Relaxed structures: PtAu4Ag

One point defect at a time was put into PtAu4Ag: Ag vacancy; Ag-on-Pt antisite; Ag-on-Au antisite (next to 3 Ag, 7 Au and 2 Pt). The perfect cell has 36 atoms. Its lattice was held, and the atoms relaxed.

A neutral Ag vacancy in PtAu4Ag (Cmc21), 36-atom cell, relaxed in r2SCAN:
35
Lattice="-4.3153 7.4333 0 4.3153 7.4333 0 0 0 -9.5708" pbc="T T T"
Pt -0.01 2.444 -9.564
Au 1.438 4.878 -9.558
Au -2.877 7.399 -9.569
Pt -1.429 9.878 -9.564
Au -1.465 4.857 -9.527
Au 0.027 12.291 -9.527
Au -1.475 6.514 -7.168
Au 1.438 6.569 -7.177
Au -2.877 9.098 -7.223
Au 0.032 9.146 -7.24
Au 2.845 9.146 -7.24
Au 0.037 13.947 -7.168
Ag -0.05 4.129 -7.147
Ag -1.389 11.562 -7.147
Au 1.438 10.058 -4.899
Au -0.01 2.554 -4.796
Pt -1.443 5.005 -4.779
Pt 1.438 4.986 -4.789
Au -2.877 7.458 -4.803
Au 0.004 7.476 -4.823
Au 2.873 7.476 -4.823
Au -1.429 9.987 -4.796
Pt 0.005 12.439 -4.779
Au -0.002 0.854 -2.388
Ag -1.445 3.303 -2.384
Ag 1.438 3.3 -2.371
Au -2.877 5.768 -2.419
Au 0.006 5.77 -2.435
Au 2.871 5.77 -2.435
Au -1.437 8.287 -2.388
Au 1.438 8.285 -2.416
Ag 0.007 10.737 -2.384
Au -0.008 7.397 0
Au 2.885 7.397 0
Pt 1.438 9.862 -0.014

A neutral Ag vacancy in PtAu4Ag (Cmc21), 36-atom cell, relaxed in PBEsol:
35
Lattice="-4.2709 7.3754 0 4.2709 7.3754 0 0 0 -9.4665" pbc="T T T"
Pt -0.009 2.436 -9.461
Au 1.424 4.852 -9.456
Pt -1.415 9.811 -9.461
Au -1.448 4.834 -9.426
Au 0.024 12.209 -9.426
Au 0.028 9.07 -7.153
Au 2.819 9.07 -7.153
Ag -0.046 4.098 -7.074
Au -1.455 6.475 -7.094
Au 1.424 6.524 -7.102
Au -2.847 9.027 -7.137
Ag -1.377 11.474 -7.074
Au 0.031 13.85 -7.094
Au 0.002 7.405 -4.767
Au 2.845 7.405 -4.767
Au 1.424 9.955 -4.828
Au -0.009 2.524 -4.744
Pt 1.424 4.939 -4.739
Pt -1.432 4.953 -4.734
Au -2.847 7.389 -4.75
Au -1.415 9.899 -4.744
Pt 0.009 12.328 -4.734
Au -0.001 0.844 -2.366
Ag -1.43 3.276 -2.359
Au -2.847 5.721 -2.388
Au 0.004 5.724 -2.403
Au 2.843 5.724 -2.403
Au -1.422 8.219 -2.366
Au 1.424 8.217 -2.389
Ag 0.006 10.652 -2.359
Ag 1.424 3.274 -2.349
Au -2.847 7.353 0
Au -0.007 7.351 -0.003
Au 2.854 7.351 -0.003
Pt 1.424 9.799 -0.008

A neutral Ag-on-Pt antisite in PtAu4Ag (Cmc21), 36-atom cell, relaxed in r2SCAN:
36
Lattice="-4.3153 7.4333 0 4.3153 7.4333 0 0 0 -9.5708" pbc="T T T"
Pt 0.02 2.461 -9.563
Pt -1.458 9.895 -9.563
Ag -0.002 4.142 -7.166
Au -1.442 6.585 -7.178
Au 1.438 6.604 -7.186
Au -2.877 9.106 -7.215
Au -0.011 9.105 -7.219
Au 2.888 9.105 -7.219
Ag -1.436 11.576 -7.166
Ag 1.438 11.578 -7.153
Au 0.004 14.018 -7.178
Au 0.003 2.538 -4.79
Pt -1.438 4.976 -4.784
Pt 1.438 4.979 -4.793
Au -2.877 7.443 -4.787
Au -0.005 7.441 -4.802
Au 2.881 7.441 -4.802
Au -1.442 9.971 -4.79
Au 1.438 9.964 -4.793
Pt 0 12.41 -4.784
Au -0.007 0.846 -2.38
Ag -1.426 3.291 -2.385
Ag 1.438 3.29 -2.375
Au -2.877 5.743 -2.429
Au 0 5.752 -2.439
Au 2.877 5.752 -2.439
Au -1.432 8.279 -2.38
Au 1.438 8.264 -2.402
Ag -0.012 10.724 -2.385
Au -1.431 4.905 -0.009
Au 1.438 4.91 -0.009
Au -2.877 7.413 -0.011
Au -0.001 7.426 -0.016
Au 2.878 7.426 -0.016
Ag 1.438 9.902 -0.008
Au -0.007 12.338 -0.009

A neutral Ag-on-Pt antisite in PtAu4Ag (Cmc21), 36-atom cell, relaxed in PBEsol:
36
Lattice="-4.2709 7.3754 0 4.2709 7.3754 0 0 0 -9.4665" pbc="T T T"
Pt 0.02 2.446 -9.462
Pt -1.443 9.822 -9.462
Ag -0.002 4.107 -7.09
Au -1.426 6.535 -7.102
Au 1.424 6.551 -7.107
Au -2.847 9.033 -7.132
Au -0.01 9.032 -7.135
Au 2.857 9.032 -7.135
Ag -1.422 11.483 -7.09
Ag 1.424 11.486 -7.08
Au 0.003 13.91 -7.102
Au 0.002 2.51 -4.738
Pt -1.424 4.932 -4.734
Pt 1.424 4.935 -4.742
Au -2.847 7.379 -4.737
Au -0.003 7.378 -4.748
Au 2.85 7.378 -4.748
Au -1.426 9.885 -4.738
Au 1.424 9.879 -4.74
Pt 0 12.307 -4.734
Au -0.005 0.838 -2.359
Ag -1.413 3.268 -2.36
Ag 1.424 3.268 -2.353
Au -2.847 5.703 -2.399
Au 0 5.711 -2.406
Au 2.847 5.711 -2.406
Au -1.418 8.214 -2.359
Au 1.424 8.201 -2.375
Ag -0.011 10.643 -2.36
Au -1.417 4.874 -0.007
Au 1.424 4.879 -0.007
Au -2.847 7.362 -0.012
Au -0.001 7.373 -0.015
Au 2.849 7.373 -0.015
Ag 1.424 9.829 -0.007
Au -0.006 12.249 -0.007

A neutral Ag-on-Au antisite (next to 3 Ag, 7 Au and 2 Pt) in PtAu4Ag (Cmc21), 36-atom cell, relaxed in r2SCAN:
36
Lattice="-4.3153 7.4333 0 4.3153 7.4333 0 0 0 -9.5708" pbc="T T T"
Pt 0.001 2.458 -9.569
Pt -1.439 9.891 -9.569
Pt 1.438 9.888 -9.569
Ag -0.003 4.138 -7.156
Au -1.44 6.585 -7.175
Au 1.438 6.588 -7.173
Au -2.877 9.107 -7.223
Au 0.002 9.106 -7.219
Au 2.875 9.106 -7.219
Ag -1.436 11.572 -7.156
Au 0.002 14.019 -7.175
Ag 1.438 11.57 -7.149
Au -0.009 2.539 -4.792
Pt -1.442 4.976 -4.782
Pt 1.438 4.973 -4.783
Au -2.877 7.449 -4.803
Au 0.003 7.451 -4.8
Au 2.874 7.451 -4.8
Au -1.429 9.973 -4.792
Ag 1.438 9.956 -4.793
Pt 0.003 12.409 -4.782
Au -0.004 0.85 -2.396
Ag -1.439 3.296 -2.379
Ag 1.438 3.294 -2.376
Au -2.877 5.757 -2.445
Au 0 5.759 -2.442
Au 2.877 5.759 -2.442
Au -1.435 8.284 -2.396
Au 1.438 8.283 -2.396
Ag 0.001 10.729 -2.379
Au -1.439 4.896 -0.005
Au 1.438 4.897 -0.003
Au -2.877 7.422 -0.021
Au -0.001 7.419 -0.015
Au 2.878 7.419 -0.015
Au 0.001 12.33 -0.005

A neutral Ag-on-Au antisite (next to 3 Ag, 7 Au and 2 Pt) in PtAu4Ag (Cmc21), 36-atom cell, relaxed in PBEsol:
36
Lattice="-4.2709 7.3754 0 4.2709 7.3754 0 0 0 -9.4665" pbc="T T T"
Ag -0.003 4.105 -7.082
Au -1.425 6.536 -7.1
Au 1.424 6.538 -7.098
Au -2.847 9.035 -7.138
Au 0.002 9.034 -7.135
Au 2.846 9.034 -7.135
Ag -1.421 11.48 -7.082
Ag 1.424 11.479 -7.074
Au 0.001 13.911 -7.1
Au -0.008 2.511 -4.739
Pt -1.426 4.932 -4.732
Pt 1.424 4.93 -4.733
Au -2.847 7.385 -4.749
Au 0.002 7.387 -4.748
Au 2.845 7.387 -4.748
Au -1.416 9.887 -4.739
Ag 1.424 9.873 -4.739
Pt 0.003 12.308 -4.732
Au -0.003 0.842 -2.371
Ag -1.425 3.271 -2.356
Ag 1.424 3.27 -2.353
Au -2.847 5.714 -2.41
Au 0 5.716 -2.409
Au 2.848 5.716 -2.409
Au -1.421 8.217 -2.371
Au 1.424 8.216 -2.372
Ag 0.001 10.646 -2.356
Pt 0 2.444 0
Au -1.425 4.866 -0.005
Au 1.424 4.867 -0.003
Au -2.847 7.37 -0.019
Au -0.001 7.368 -0.014
Au 2.848 7.368 -0.014
Pt -1.424 9.819 0
Pt 1.424 9.817 0
Au 0.001 12.241 -0.005
